Relaxed structures: WMo3S4Se4

One point defect at a time was put into WMo3S4Se4: Se vacancy (next to 2 Mo and 1 W); Mo-on-Se antisite (next to 3 Mo); Se-on-Mo antisite (site 1 of 3). The perfect cell has 24 atoms. Its lattice was held, and the atoms relaxed.

WMo3S4Se4 (Pmm2), relaxed in r2SCAN+rVV10:
{"group": "Pmm2", "cell": {"a": 3.237, "b": 12.829, "c": 5.602}, "sites": [["Mo", "1b", 0, 0.5, 0.8357], ["Mo", "1c", 0.5, 0, 0.6544], ["Mo", "1d", 0.5, 0.5, 0.347], ["S", "2h", 0.5, 0.1203, 0.3246], ["S", "2h", 0.5, 0.3798, 0.6749], ["Se", "2g", 0, 0.1309, 0.8258], ["Se", "2g", 0, 0.3695, 0.1745], ["W", "1a", 0, 0, 0.1634]]}

WMo3S4Se4 (Pmm2), relaxed in rVV10:
{"group": "Pmm2", "cell": {"a": 3.283, "b": 12.839, "c": 5.682}, "sites": [["Mo", "1b", 0, 0.5, 0.8364], ["Mo", "1c", 0.5, 0, 0.6532], ["Mo", "1d", 0.5, 0.5, 0.3482], ["S", "2h", 0.5, 0.1218, 0.3237], ["S", "2h", 0.5, 0.3783, 0.6759], ["Se", "2g", 0, 0.1331, 0.8247], ["Se", "2g", 0, 0.3673, 0.1755], ["W", "1a", 0, 0, 0.1626]]}

A neutral Se vacancy (next to 2 Mo and 1 W) in WMo3S4Se4 (Pmm2), 24-atom cell, relaxed in r2SCAN+rVV10:
23
Lattice="-3.2365 0 -5.6024 3.2365 0 -5.6024 0 -12.8288 0" pbc="T T T"
W 0 -12.809 -10.271
Se 0 -8.108 -10.249
Se 0 -4.761 -10.249
Mo -1.569 -12.807 -7.488
Mo 1.569 -12.807 -7.488
S -1.616 -7.976 -7.445
S 1.616 -7.976 -7.445
S -1.62 -4.891 -7.447
S 1.62 -4.891 -7.447
Mo 0 -6.43 -6.546
Se 0 -1.678 -6.55
W 0 -12.824 -4.701
Se 0 -8.111 -4.654
Se 0 -4.76 -4.646
S -1.622 -11.277 -3.771
S 1.622 -11.277 -3.771
Mo -1.617 -6.436 -3.681
Mo 1.617 -6.436 -3.681
S -1.591 -1.512 -3.736
S 1.591 -1.512 -3.736
Se 0 -1.639 -0.987
Se 0 -11.131 -0.941
Mo 0 -6.436 -0.943

A neutral Se vacancy (next to 2 Mo and 1 W) in WMo3S4Se4 (Pmm2), 24-atom cell, relaxed in rVV10:
23
Lattice="-3.2834 0 -5.6819 3.2834 0 -5.6819 0 -12.8386 0" pbc="T T T"
W 0 -12.813 -10.421
Se 0 -8.144 -10.389
Se 0 -4.737 -10.389
Mo -1.589 -12.812 -7.599
Mo 1.589 -12.812 -7.599
S -1.639 -8.004 -7.545
S 1.639 -8.004 -7.545
S -1.644 -4.877 -7.547
S 1.644 -4.877 -7.547
Mo 0 -6.437 -6.635
Se 0 -1.708 -6.649
W 0 -12.829 -4.776
Se 0 -8.148 -4.716
Se 0 -4.736 -4.707
S -1.644 -11.26 -3.83
S 1.644 -11.26 -3.83
S -1.615 -1.528 -3.795
S 1.615 -1.528 -3.795
Mo -1.64 -6.442 -3.726
Mo 1.64 -6.442 -3.726
Se 0 -11.106 -0.962
Mo 0 -6.442 -0.953
Se 0 -1.664 -1.006

A neutral Mo-on-Se antisite (next to 3 Mo) in WMo3S4Se4 (Pmm2), 24-atom cell, spin-polarized, relaxed in r2SCAN+rVV10:
24
Lattice="-3.2365 0 -5.6024 3.2365 0 -5.6024 0 -12.8288 0" pbc="T T T"
Mo 0 -4.428 -10.363
Se 0 -8.059 -10.297
W 0 -0.049 -10.212
S -1.603 -7.912 -7.495
S 1.603 -7.912 -7.495
S -1.602 -4.818 -7.48
S 1.602 -4.818 -7.48
Mo -1.616 -0.077 -7.461
Mo 1.616 -0.077 -7.461
Mo 0 -6.364 -6.592
Se 0 -11.217 -6.506
Se 0 -1.751 -6.506
Se 0 -8.031 -4.692
Se 0 -4.67 -4.72
W 0 -0.073 -4.616
S -1.612 -11.35 -3.705
S 1.612 -11.35 -3.705
Mo -1.653 -6.37 -3.745
Mo 1.653 -6.37 -3.745
S -1.631 -1.612 -3.715
S 1.631 -1.612 -3.715
Mo 0 -6.394 -0.971
Se 0 -11.215 -0.907
Se 0 -1.76 -0.876

A neutral Mo-on-Se antisite (next to 3 Mo) in WMo3S4Se4 (Pmm2), 24-atom cell, spin-polarized, relaxed in rVV10:
24
Lattice="-3.2834 0 -5.6819 3.2834 0 -5.6819 0 -12.8386 0" pbc="T T T"
Mo 0 -4.452 -10.534
Se 0 -8.116 -10.445
W 0 -0.031 -10.35
S -1.624 -7.953 -7.605
S 1.624 -7.953 -7.605
S -1.625 -4.817 -7.588
S 1.625 -4.817 -7.588
Mo -1.639 -0.06 -7.564
Mo 1.639 -0.06 -7.564
Mo 0 -6.385 -6.691
Se 0 -11.178 -6.595
Se 0 -1.763 -6.595
Se 0 -8.078 -4.76
Se 0 -4.658 -4.789
W 0 -0.055 -4.675
S -1.636 -11.32 -3.752
S 1.636 -11.32 -3.752
Mo -1.684 -6.386 -3.802
Mo 1.684 -6.386 -3.802
S -1.655 -1.616 -3.762
S 1.655 -1.616 -3.762
Mo 0 -6.416 -0.986
Se 0 -11.177 -0.917
Se 0 -1.774 -0.883

A neutral Se-on-Mo antisite (site 1 of 3) in WMo3S4Se4 (Pmm2), 24-atom cell, relaxed in r2SCAN+rVV10:
{"group": "Amm2", "cell": {"a": 12.829, "b": 6.473, "c": 11.205}, "sites": [["Mo", "2b", 0.5, 0, 0.0801], ["Mo", "4d", 0, 0.2499, 0.6704], ["Mo", "4e", 0.5, 0.2409, 0.3241], ["S", "8f", 0.1204, 0.25, 0.3351], ["S", "8f", 0.3754, 0.2332, 0.1618], ["Se", "2b", 0.5, 0, 0.6358], ["Se", "4c", 0.1308, 0, 0.5843], ["Se", "4c", 0.1308, 0, 0.0846], ["Se", "4c", 0.3701, 0, 0.409], ["Se", "4c", 0.3708, 0, 0.9106], ["W", "2a", 0, 0, 0.4155], ["W", "2a", 0, 0, 0.9155]]}

A neutral Se-on-Mo antisite (site 1 of 3) in WMo3S4Se4 (Pmm2), 24-atom cell, relaxed in rVV10:
{"group": "Amm2", "cell": {"a": 12.839, "b": 6.567, "c": 11.364}, "sites": [["Mo", "2b", 0.5, 0, 0.0793], ["Mo", "4d", 0, 0.2499, 0.6709], ["Mo", "4e", 0.5, 0.2403, 0.3235], ["S", "8f", 0.1219, 0.2499, 0.3355], ["S", "8f", 0.3731, 0.2315, 0.1615], ["Se", "2b", 0.5, 0, 0.6355], ["Se", "4c", 0.133, 0, 0.0851], ["Se", "4c", 0.1331, 0, 0.5849], ["Se", "4c", 0.3676, 0, 0.4087], ["Se", "4c", 0.3686, 0, 0.9096], ["W", "2a", 0, 0, 0.4159], ["W", "2a", 0, 0, 0.9158]]}
